Relaxed structures: HfZr2Ru4Ge2Si2

In HfZr2Ru4Ge2Si2, every Hf atom was replaced by Ti, Nb or Ta. Each began in the structure of HfZr2Ru4Ge2Si2, and the atoms and the lattice relaxed within its symmetry.

HfZr2Ru4Ge2Si2 (Immm), relaxed in r2SCAN+D3(BJ):
{"group": "Immm", "cell": {"a": 3.833, "b": 6.841, "c": 13.196}, "sites": [["Ge", "4h", 0, 0.1972, 0.5], ["Hf", "2a", 0, 0, 0], ["Ru", "8l", 0, 0.3017, 0.3249], ["Si", "4i", 0, 0, 0.2178], ["Zr", "4j", 0, 0.5, 0.126]]}

HfZr2Ru4Ge2Si2 (Immm), relaxed in HISS:
{"group": "Immm", "cell": {"a": 3.835, "b": 6.795, "c": 13.179}, "sites": [["Ge", "4h", 0, 0.1956, 0.5], ["Hf", "2a", 0, 0, 0], ["Ru", "8l", 0, 0.3011, 0.3252], ["Si", "4i", 0, 0, 0.2185], ["Zr", "4j", 0, 0.5, 0.1281]]}

TiZr2Ru4Ge2Si2 (Immm), relaxed in PBEsol:
{"group": "Immm", "cell": {"a": 3.847, "b": 6.703, "c": 13.21}, "sites": [["Ge", "4h", 0, 0.2082, 0.5], ["Ru", "8l", 0, 0.2997, 0.3237], ["Si", "4i", 0, 0, 0.2135], ["Ti", "2a", 0, 0, 0], ["Zr", "4j", 0, 0.5, 0.125]]}

TiZr2Ru4Ge2Si2 (Immm), relaxed in r2SCAN+D3(BJ):
{"group": "Immm", "cell": {"a": 3.841, "b": 6.735, "c": 13.205}, "sites": [["Ge", "4h", 0, 0.2074, 0.5], ["Ru", "8l", 0, 0.3002, 0.3243], ["Si", "4i", 0, 0, 0.2143], ["Ti", "2a", 0, 0, 0], ["Zr", "4j", 0, 0.5, 0.1256]]}

TiZr2Ru4Ge2Si2 (Immm), relaxed in HSE06:
{"group": "Immm", "cell": {"a": 3.847, "b": 6.741, "c": 13.189}, "sites": [["Ge", "4h", 0, 0.2059, 0.5], ["Ru", "8l", 0, 0.3008, 0.3246], ["Si", "4i", 0, 0, 0.2156], ["Ti", "2a", 0, 0, 0], ["Zr", "4j", 0, 0.5, 0.1269]]}

TiZr2Ru4Ge2Si2 (Immm), relaxed in HISS:
{"group": "Immm", "cell": {"a": 3.832, "b": 6.725, "c": 13.138}, "sites": [["Ge", "4h", 0, 0.205, 0.5], ["Ru", "8l", 0, 0.3013, 0.325], ["Si", "4i", 0, 0, 0.2168], ["Ti", "2a", 0, 0, 0], ["Zr", "4j", 0, 0.5, 0.1273]]}

NbZr2Ru4Ge2Si2 (Immm), relaxed in PBEsol:
{"group": "Immm", "cell": {"a": 3.837, "b": 6.695, "c": 13.24}, "sites": [["Ge", "4h", 0, 0.2097, 0.5], ["Nb", "2a", 0, 0, 0], ["Ru", "8l", 0, 0.2993, 0.3236], ["Si", "4i", 0, 0, 0.2127], ["Zr", "4j", 0, 0.5, 0.1253]]}

NbZr2Ru4Ge2Si2 (Immm), relaxed in r2SCAN+D3(BJ):
{"group": "Immm", "cell": {"a": 3.837, "b": 6.705, "c": 13.259}, "sites": [["Ge", "4h", 0, 0.2103, 0.5], ["Nb", "2a", 0, 0, 0], ["Ru", "8l", 0, 0.2992, 0.324], ["Si", "4i", 0, 0, 0.2129], ["Zr", "4j", 0, 0.5, 0.1261]]}

NbZr2Ru4Ge2Si2 (Immm), relaxed in HSE06:
{"group": "Immm", "cell": {"a": 3.85, "b": 6.687, "c": 13.261}, "sites": [["Ge", "4h", 0, 0.2114, 0.5], ["Nb", "2a", 0, 0, 0], ["Ru", "8l", 0, 0.2992, 0.3239], ["Si", "4i", 0, 0, 0.2132], ["Zr", "4j", 0, 0.5, 0.1273]]}

NbZr2Ru4Ge2Si2 (Immm), relaxed in HISS:
{"group": "Immm", "cell": {"a": 3.843, "b": 6.664, "c": 13.202}, "sites": [["Ge", "4h", 0, 0.2113, 0.5], ["Nb", "2a", 0, 0, 0], ["Ru", "8l", 0, 0.2995, 0.3241], ["Si", "4i", 0, 0, 0.2138], ["Zr", "4j", 0, 0.5, 0.1279]]}

TaZr2Ru4Ge2Si2 (Immm), unstable to distortion according to a learned potential, relaxed in PBEsol:
{"group": "Immm", "cell": {"a": 3.827, "b": 6.714, "c": 13.209}, "sites": [["Ge", "4h", 0, 0.2102, 0.5], ["Ru", "8l", 0, 0.2997, 0.3237], ["Si", "4i", 0, 0, 0.2132], ["Ta", "2a", 0, 0, 0], ["Zr", "4j", 0, 0.5, 0.1251]]}

TaZr2Ru4Ge2Si2 (Immm), unstable to distortion according to a learned potential, relaxed in r2SCAN+D3(BJ):
{"group": "Immm", "cell": {"a": 3.828, "b": 6.719, "c": 13.227}, "sites": [["Ge", "4h", 0, 0.2113, 0.5], ["Ru", "8l", 0, 0.2995, 0.324], ["Si", "4i", 0, 0, 0.2131], ["Ta", "2a", 0, 0, 0], ["Zr", "4j", 0, 0.5, 0.1258]]}

TaZr2Ru4Ge2Si2 (Immm), unstable to distortion according to a learned potential, relaxed in HSE06:
{"group": "Immm", "cell": {"a": 3.844, "b": 6.701, "c": 13.234}, "sites": [["Ge", "4h", 0, 0.2114, 0.5], ["Ru", "8l", 0, 0.2994, 0.3239], ["Si", "4i", 0, 0, 0.2134], ["Ta", "2a", 0, 0, 0], ["Zr", "4j", 0, 0.5, 0.1271]]}

TaZr2Ru4Ge2Si2 (Immm), unstable to distortion according to a learned potential, relaxed in HISS:
{"group": "Immm", "cell": {"a": 3.838, "b": 6.673, "c": 13.177}, "sites": [["Ge", "4h", 0, 0.2113, 0.5], ["Ru", "8l", 0, 0.2997, 0.3242], ["Si", "4i", 0, 0, 0.2139], ["Ta", "2a", 0, 0, 0], ["Zr", "4j", 0, 0.5, 0.1278]]}
